Relaxed structures: TaSiP

In TaSiP, every Ta atom was replaced by Ti or V. Each began in the structure of TaSiP, and the atoms and the lattice relaxed within its symmetry.

TaSiP (P4/nmm), relaxed in PBEsol (VASP):
{"group": "P4/nmm", "origin": 2, "cell": {"a": 3.402, "c": 7.69}, "sites": [["P", "2c", 0.25, 0.25, 0.394], ["Si", "2a", 0.25, 0.75, 0], ["Ta", "2c", 0.25, 0.25, 0.7351]]}

TaSiP (P4/nmm), relaxed in LDA (GPAW):
{"group": "P4/nmm", "origin": 2, "cell": {"a": 3.383, "c": 7.645}, "sites": [["P", "2c", 0.25, 0.25, 0.3937], ["Si", "2a", 0.25, 0.75, 0], ["Ta", "2c", 0.25, 0.25, 0.7351]]}

TaSiP (P4/nmm), relaxed in GAM (VASP):
{"group": "P4/nmm", "origin": 2, "cell": {"a": 3.291, "c": 7.679}, "sites": [["P", "2c", 0.25, 0.25, 0.4027], ["Si", "2a", 0.25, 0.75, 0], ["Ta", "2c", 0.25, 0.25, 0.7351]]}

TaSiP (P4/nmm), relaxed in SCAN (GPAW):
{"group": "P4/nmm", "origin": 2, "cell": {"a": 3.413, "c": 7.673}, "sites": [["P", "2c", 0.25, 0.25, 0.3931], ["Si", "2a", 0.25, 0.75, 0], ["Ta", "2c", 0.25, 0.25, 0.7349]]}

TaSiP (P4/nmm), relaxed in HSE12s (VASP):
{"group": "P4/nmm", "origin": 2, "cell": {"a": 3.402, "c": 7.663}, "sites": [["P", "2c", 0.25, 0.25, 0.3941], ["Si", "2a", 0.25, 0.75, 0], ["Ta", "2c", 0.25, 0.25, 0.7346]]}

TaSiP (P4/nmm), relaxed in HSE06 (VASP):
{"group": "P4/nmm", "origin": 2, "cell": {"a": 3.409, "c": 7.68}, "sites": [["P", "2c", 0.25, 0.25, 0.3942], ["Si", "2a", 0.25, 0.75, 0], ["Ta", "2c", 0.25, 0.25, 0.7346]]}

TiSiP (P4/nmm), relaxed in PBEsol (VASP):
{"group": "P4/nmm", "origin": 2, "cell": {"a": 3.364, "c": 7.624}, "sites": [["P", "2c", 0.25, 0.25, 0.3885], ["Si", "2a", 0.25, 0.75, 0], ["Ti", "2c", 0.25, 0.25, 0.7293]]}

TiSiP (P4/nmm), relaxed in LDA (GPAW):
{"group": "P4/nmm", "origin": 2, "cell": {"a": 3.344, "c": 7.571}, "sites": [["P", "2c", 0.25, 0.25, 0.3881], ["Si", "2a", 0.25, 0.75, 0], ["Ti", "2c", 0.25, 0.25, 0.7294]]}

TiSiP (P4/nmm), relaxed in GAM (VASP):
{"group": "P4/nmm", "origin": 2, "cell": {"a": 3.255, "c": 7.527}, "sites": [["P", "2c", 0.25, 0.25, 0.4002], ["Si", "2a", 0.25, 0.75, 0], ["Ti", "2c", 0.25, 0.25, 0.7334]]}

TiSiP (P4/nmm), relaxed in HSE06 (VASP):
{"group": "P4/nmm", "origin": 2, "cell": {"a": 3.365, "c": 7.653}, "sites": [["P", "2c", 0.25, 0.25, 0.3855], ["Si", "2a", 0.25, 0.75, 0], ["Ti", "2c", 0.25, 0.25, 0.7281]]}

VSiP (P4/nmm), relaxed in PBEsol (VASP):
{"group": "P4/nmm", "origin": 2, "cell": {"a": 3.282, "c": 7.228}, "sites": [["P", "2c", 0.25, 0.25, 0.3944], ["Si", "2a", 0.25, 0.75, 0], ["V", "2c", 0.25, 0.25, 0.7365]]}

VSiP (P4/nmm), relaxed in LDA (GPAW):
{"group": "P4/nmm", "origin": 2, "cell": {"a": 3.265, "c": 7.189}, "sites": [["P", "2c", 0.25, 0.25, 0.3943], ["Si", "2a", 0.25, 0.75, 0], ["V", "2c", 0.25, 0.25, 0.7366]]}

VSiP (P4/nmm), relaxed in GAM (VASP):
{"group": "P4/nmm", "origin": 2, "cell": {"a": 3.167, "c": 7.11}, "sites": [["P", "2c", 0.25, 0.25, 0.4003], ["Si", "2a", 0.25, 0.75, 0], ["V", "2c", 0.25, 0.25, 0.7357]]}

VSiP (P4/nmm), relaxed in SCAN (GPAW):
{"group": "P4/nmm", "origin": 2, "cell": {"a": 3.3, "c": 7.26}, "sites": [["P", "2c", 0.25, 0.25, 0.3939], ["Si", "2a", 0.25, 0.75, 0], ["V", "2c", 0.25, 0.25, 0.7364]]}

VSiP (P4/nmm), relaxed in HSE12s (VASP):
{"group": "P4/nmm", "origin": 2, "cell": {"a": 3.275, "c": 7.153}, "sites": [["P", "2c", 0.25, 0.25, 0.3922], ["Si", "2a", 0.25, 0.75, 0], ["V", "2c", 0.25, 0.25, 0.7373]]}

VSiP (P4/nmm), relaxed in HSE06 (VASP):
{"group": "P4/nmm", "origin": 2, "cell": {"a": 3.282, "c": 7.185}, "sites": [["P", "2c", 0.25, 0.25, 0.3929], ["Si", "2a", 0.25, 0.75, 0], ["V", "2c", 0.25, 0.25, 0.737]]}

VSiP (P4/nmm), held on the lattice of TaSiP, relaxed in r2SCAN (VASP):
{"group": "P4/nmm", "origin": 2, "cell": {"a": 3.426, "c": 7.715}, "sites": [["P", "2c", 0.25, 0.25, 0.3923], ["Si", "2a", 0.25, 0.75, 0], ["V", "2c", 0.25, 0.25, 0.737]]}

VSiP (P4/nmm), held on the lattice of TaSiP, relaxed in PBEsol (VASP):
{"group": "P4/nmm", "origin": 2, "cell": {"a": 3.402, "c": 7.69}, "sites": [["P", "2c", 0.25, 0.25, 0.3946], ["Si", "2a", 0.25, 0.75, 0], ["V", "2c", 0.25, 0.25, 0.7362]]}

VSiP (P4/nmm), held on the lattice of TaSiP, relaxed in LDA (GPAW):
{"group": "P4/nmm", "origin": 2, "cell": {"a": 3.383, "c": 7.645}, "sites": [["P", "2c", 0.25, 0.25, 0.3941], ["Si", "2a", 0.25, 0.75, 0], ["V", "2c", 0.25, 0.25, 0.7364]]}

VSiP (P4/nmm), held on the lattice of TaSiP, relaxed in GAM (VASP):
{"group": "P4/nmm", "origin": 2, "cell": {"a": 3.291, "c": 7.679}, "sites": [["P", "2c", 0.25, 0.25, 0.395], ["Si", "2a", 0.25, 0.75, 0], ["V", "2c", 0.25, 0.25, 0.7396]]}

VSiP (P4/nmm), held on the lattice of TaSiP, relaxed in HSE06 (VASP):
{"group": "P4/nmm", "origin": 2, "cell": {"a": 3.409, "c": 7.68}, "sites": [["P", "2c", 0.25, 0.25, 0.3918], ["Si", "2a", 0.25, 0.75, 0], ["V", "2c", 0.25, 0.25, 0.7373]]}
